Relaxed structures: GaN

In GaN, a fraction x of the Ga atoms was replaced by Al. Every composition used one cell of 16 atoms with 8 of these sites, and the atoms and the lattice relaxed.

AlGa7N8 (P3m1), relaxed in PBEsol (VASP):
{"group": "P3m1", "cell": {"a": 6.344, "c": 5.163}, "sites": [["Al", "1b", "1/3", "2/3", 0.5017], ["Ga", "1a", 0, 0, 0.0009], ["Ga", "3d", 0.0016, 0.5008, 0.0007], ["Ga", "3d", 0.3339, 0.167, 0.5011], ["N", "1a", 0, 0, 0.6238], ["N", "1b", "1/3", "2/3", 0.1336], ["N", "3d", 0.0067, 0.5034, 0.6217], ["N", "3d", 0.3338, 0.1669, 0.1232]]}

Al3GaN4 (P63mc), relaxed in PBEsol (VASP):
{"group": "P6_3mc", "cell": {"a": 6.256, "c": 5.045}, "sites": [["Al", "6c", 0.1661, 0.3322, 0.5026], ["Ga", "2b", "1/3", "2/3", 0.0017], ["N", "2b", "1/3", "2/3", 0.6126], ["N", "6c", 0.1634, 0.3269, 0.1259]]}
